Relaxed structures: Ge3Si3N8

One point defect at a time was put into Ge3Si3N8: Si-on-N antisite (next to 3 Si); Ge vacancy; Si-on-Ge antisite. The perfect cell has 28 atoms. Its lattice was held, and the atoms relaxed.

A neutral Si-on-N antisite (next to 3 Si) in Ge3Si3N8 (P-6), 28-atom cell, spin-polarized, relaxed in r2SCAN (VASP):
{"group": "P-6", "cell": {"a": 7.824, "c": 5.981}, "sites": [["Ge", "6l", 0.0694, 0.5707, 0.2434], ["N", "1a", 0, 0, 0], ["N", "2h", "1/3", "2/3", 0.2551], ["N", "3j", 0.01, 0.6676, 0], ["N", "3k", 0.4056, 0.3684, 0.5], ["N", "6l", 0.3512, 0.0473, 0.2373], ["Si", "1b", 0, 0, 0.5], ["Si", "3j", 0.2543, 0.094, 0], ["Si", "3k", 0.3116, 0.1197, 0.5]]}

A neutral Si-on-N antisite (next to 3 Si) in Ge3Si3N8 (P-6), 28-atom cell, spin-polarized, relaxed in PBEsol (Quantum ESPRESSO):
{"group": "P-6", "cell": {"a": 7.837, "c": 5.991}, "sites": [["Ge", "6l", 0.0698, 0.5737, 0.2432], ["N", "1a", 0, 0, 0], ["N", "2h", "1/3", "2/3", 0.2557], ["N", "3j", 0.0101, 0.6706, 0], ["N", "3k", 0.4086, 0.3676, 0.5], ["N", "6l", 0.3508, 0.0441, 0.2369], ["Si", "1b", 0, 0, 0.5], ["Si", "3j", 0.2531, 0.0902, 0], ["Si", "3k", 0.3129, 0.1175, 0.5]]}

A neutral Ge vacancy in Ge3Si3N8 (P-6), 28-atom cell, spin-polarized, relaxed in r2SCAN (VASP):
27
Lattice="0 0 -5.9815 3.9118 -6.7754 0 -3.9118 -6.7754 0" pbc="T T T"
N -1.069 -11.404 -5.98
Si 1.393 -5.573 -5.976
Si -1.594 -5.176 -5.957
Ge -0.216 -10.806 -4.486
N -0.026 -8.962 -4.486
Ge 1.706 -8.306 -4.486
N 1.412 -6.479 -4.486
N -2.369 -4.656 -4.486
N 1.021 -2.565 -4.486
N -1.069 -11.404 -2.992
N 2.63 -8.769 -2.984
Si 1.393 -5.573 -2.996
Si -1.594 -5.176 -3.015
N 0.011 -4.538 -2.979
Si 0.244 -2.813 -2.981
N -1.713 -6.877 -2.919
Ge -0.217 -10.853 -1.495
N 0.034 -9.025 -1.495
Ge 1.721 -8.284 -1.495
Ge -1.472 -7.97 -1.495
N 1.399 -6.477 -1.495
N -2.388 -4.714 -1.495
N 1.041 -2.397 -1.495
N -1.713 -6.877 -0.071
N 2.63 -8.769 -0.007
N 0.011 -4.538 -0.012
Si 0.244 -2.813 -0.01

A neutral Si-on-Ge antisite in Ge3Si3N8 (P-6), 28-atom cell, relaxed in r2SCAN (VASP):
28
Lattice="0 0 -5.9815 3.9118 -6.7754 0 -3.9118 -6.7754 0" pbc="T T T"
N 2.601 -8.796 -5.969
Si 1.371 -5.575 -5.979
Si -1.605 -5.2 -5.966
N -0.002 -4.512 -5.971
Si 0.245 -2.786 -5.972
N -1.496 -6.944 -5.913
Ge -0.238 -10.815 -4.486
N -0.072 -8.982 -4.486
Ge 1.648 -8.316 -4.486
Si -1.468 -7.947 -4.486
N 1.387 -6.487 -4.486
N -2.414 -4.706 -4.486
N 1.071 -2.281 -4.486
N -1.496 -6.944 -3.059
N -1.097 -11.399 -2.989
N 2.601 -8.796 -3.003
Si 1.371 -5.575 -2.993
Si -1.605 -5.2 -3.006
N -0.002 -4.512 -3.001
Si 0.245 -2.786 -3
Ge -0.209 -10.86 -1.495
N 0.019 -9.044 -1.495
Ge 1.695 -8.318 -1.495
Ge -1.443 -7.937 -1.495
N 1.368 -6.492 -1.495
N -2.399 -4.779 -1.495
N 1.021 -2.322 -1.495
N -1.097 -11.399 -0.001
